Relaxed structures: HfZrO4

Biaxial strain was applied to HfZrO4 in the (001) plane. Positive strain is tensile. The atoms and the rest of the lattice relaxed, so that the only stress is the imposed one.

HfZrO4 (P-4m2), -3% biaxial strain in the (001) plane, relaxed in PBEsol (VASP):
{"group": "P-4m2", "cell": {"a": 3.462, "c": 5.233}, "sites": [["Hf", "1c", 0.5, 0.5, 0.5], ["O", "2g", 0, 0.5, 0.2074], ["O", "2g", 0, 0.5, 0.7029], ["Zr", "1a", 0, 0, 0]]}

HfZrO4 (P-4m2), -3% biaxial strain in the (001) plane, other dimensions held, relaxed in PBEsol (VASP):
{"group": "P-4m2", "cell": {"a": 3.462, "c": 5.154}, "sites": [["Hf", "1c", 0.5, 0.5, 0.5], ["O", "2g", 0, 0.5, 0.2125], ["O", "2g", 0, 0.5, 0.7081], ["Zr", "1a", 0, 0, 0]]}
